Relaxed structures: Li6AgZn

One point defect at a time was put into Li6AgZn: Ag-on-Zn antisite; Li-on-Ag antisite; Li interstitial. The perfect cell has 32 atoms. Its lattice was held, and the atoms relaxed.

A neutral Ag-on-Zn antisite in Li6AgZn (R-3m), 32-atom cell, relaxed in PBEsol:
{"group": "R-3m", "cell": {"a": 8.996, "c": 22.027}, "sites": [["Ag", "3a", 0, 0, 0], ["Ag", "3b", 0, 0, 0.5], ["Ag", "9d", 0, 0.5, 0.5], ["Li", "6c", 0, 0, 0.1247], ["Li", "6c", 0, 0, 0.2493], ["Li", "6c", 0, 0, 0.3746], ["Li", "18h", 0.0004, 0.5002, 0.1246], ["Li", "18h", 0.0007, 0.5004, 0.7502], ["Li", "18h", 0.0009, 0.5005, 0.3746], ["Zn", "9e", 0, 0.5, 0]]}

A neutral Li-on-Ag antisite in Li6AgZn (R-3m), 32-atom cell, relaxed in PBEsol:
{"group": "R-3m", "cell": {"a": 8.996, "c": 22.027}, "sites": [["Ag", "9e", 0, 0.5, 0], ["Li", "3a", 0, 0, 0], ["Li", "6c", 0, 0, 0.1293], ["Li", "6c", 0, 0, 0.2502], ["Li", "6c", 0, 0, 0.3752], ["Li", "18h", 0.001, 0.5005, 0.8745], ["Li", "18h", 0.0066, 0.5033, 0.2489], ["Li", "18h", 0.01, 0.505, 0.3769], ["Zn", "3b", 0, 0, 0.5], ["Zn", "9d", 0, 0.5, 0.5]]}

A neutral Li interstitial in Li6AgZn (R-3m), 32-atom cell, relaxed in PBEsol:
33
Lattice="-4.4981 2.597 -7.3424 4.4981 2.597 -7.3424 0 -5.1939 -7.3424" pbc="T T T"
Li -0.101 0.027 -19.353
Ag 2.165 -1.272 -18.409
Li -0.165 0.03 -16.627
Li 2.071 -1.203 -15.684
Li -2.544 -1.121 -15.68
Li -0.016 2.59 -15.63
Zn -0.46 -2.344 -14.876
Zn 4.26 -2.527 -14.777
Zn 2.221 1.312 -14.628
Li -0.2 0.097 -13.88
Li -1.137 3.217 -13.361
Li -2.357 -1.259 -12.854
Li 2.118 -1.132 -12.879
Li 0.752 2.148 -12.557
Li -0.156 -2.522 -11.986
Li -2.306 1.322 -11.977
Li 2.608 1.16 -11.722
Ag 2.084 -3.813 -11.13
Ag -0.022 0.041 -11.07
Ag -4.39 -0.075 -10.975
Li -0.123 2.651 -10.153
Li -2.282 -1.26 -10.051
Li 2.147 -1.267 -10.142
Li -2.409 1.455 -9.256
Li -0.155 -2.485 -9.211
Li 2.196 1.305 -9.146
Li -0.189 0.134 -8.342
Zn 2.029 -1.13 -7.431
Li 1.548 1.782 -6.649
Li -0.068 -2.578 -6.463
Li -2.421 1.389 -6.514
Li -0.092 0.036 -5.587
Li -0.108 0.097 -2.803
